Computed properties of Be2PCl (R3m)

This crystal was built from Be2PI (R3m; itself made from BeTe by substitution) by replacing I by Cl.

The geometry is from PBE+D3(BJ) (Quantum ESPRESSO, 40 Ry cutoff) under symmetry constraints. Single-point runs followed with the hybrid HSE06@PBE (GPAW). Values from the machine-learned potential PET-MAD-S 1.6+D3(BJ) follow a separate relaxation.

Computing times, on virtual CPUs of a shared Intel Xeon (Granite Rapids) server
Method | k-points | One run
PBE+D3(BJ) (Quantum ESPRESSO) | 9×9×9 | not given
r2SCAN+D3(BJ) (GPAW) | 9×9×9 | 4.2 min on 2 CPUs
HSE06@PBE (GPAW) | 5×5×5 | 83 s on 2 CPUs
PET-MAD-S 1.6+D3(BJ) | n/a | under 1 s on 1 CPU
One run is the wall time to compute the 4-atom cell from scratch, at fixed geometry with those k-points, plus any analysis of its bands, orbitals and charges, which differs between methods.

A machine-learned potential finds that this structure, once disturbed, distorts and gains at least 68 meV per atom. The HSE06@PBE k-mesh misses a band edge, which was reached by a step of 0.38 eV along the PBE+D3(BJ) bands. The formation energy's elemental references include orthorhombic P.

Trigonal, R3m (No. 160, hexagonal axes), with a = 3.533 Å, c = 18.558 Å
Be 3a (0, 0, 0.0196), 3a (0, 0, 0.4661)
P 3a (0, 0, 0.1290)
Cl 3a (0, 0, 0.6353)

Property | Method and value
Band gap (eV) | PBE+D3(BJ) gives 0.90, HSE06@PBE gives 1.74
Formation energy (eV/atom) | PBE+D3(BJ) gives −0.446, PET-MAD-S 1.6+D3(BJ) gives −0.597
Volume per atom (Å³) | PBE+D3(BJ) gives 16.72, PET-MAD-S 1.6+D3(BJ) gives 16.88
Bulk modulus (GPa) | PBE+D3(BJ) gives 42, PET-MAD-S 1.6+D3(BJ) gives 48
Harmonic-mean electron mass (m_e) | PBE+D3(BJ) gives 0.458

In PBE+D3(BJ) the gap is indirect; the valence edge is mainly P p and Be p.

At 0 K, PBE+D3(BJ) finds no imaginary vibration at the zone centre.